Relaxed structures: HfTi2ZrS8

One point defect at a time was put into HfTi2ZrS8: S vacancy (next to 2 Hf and 1 Ti); Hf-on-Ti antisite (site 1 of 2). The perfect cell has 24 atoms. Its lattice was held, and the atoms relaxed.

A neutral S vacancy (next to 2 Hf and 1 Ti) in HfTi2ZrS8 (P2/m), 24-atom cell, spin-polarized, relaxed in PBE+D3(BJ) (VASP):
23
Lattice="-6.0554 3.4994 -0.0095 6.0554 3.4994 0.0095 -0.0174 -3.4994 -11.2734" pbc="T T T"
Hf -3.022 -1.708 -11.256
Ti -0.13 0 -11.267
Hf -3.022 1.708 -11.256
S 0.932 -1.713 -9.911
S 0.932 1.713 -9.911
S -2.021 0 -9.781
S 4.056 0 -9.843
S -1.079 1.739 -7.1
S 4.976 1.761 -7.091
S 2.099 3.499 -7.065
S 2.09 0 -7.048
Zr 0 0 -5.596
Ti 3.033 1.742 -5.634
Ti -3.023 1.757 -5.644
Zr 0.009 3.499 -5.641
S -2.111 0 -4.198
S -4.96 1.735 -4.157
S -2.097 3.499 -4.218
S 1.095 1.765 -4.148
S -4.073 3.499 -1.473
S -0.968 1.763 -1.436
S -0.968 5.236 -1.436
Ti -6.04 3.499 -0.015

A neutral Hf-on-Ti antisite (site 1 of 2) in HfTi2ZrS8 (P2/m), 24-atom cell, relaxed in PBE+D3(BJ) (VASP):
{"group": "C2/m", "cell": {"a": 12.111, "b": 6.999, "c": 12.78, "beta": 118.1}, "sites": [["Hf", "2a", 0, 0, 0], ["Hf", "4e", 0.25, 0.25, 0], ["S", "4i", 0.0973, 0.5, 0.8711], ["S", "4i", 0.101, 0, 0.8677], ["S", "4i", 0.1396, 0, 0.6257], ["S", "4i", 0.1397, 0.5, 0.6268], ["S", "8j", 0.0953, 0.2509, 0.3702], ["S", "8j", 0.145, 0.2578, 0.1293], ["Ti", "2b", 0, 0.5, 0], ["Ti", "4h", 0, 0.2496, 0.5], ["Zr", "4i", 0.2498, 0, 0.4989]]}
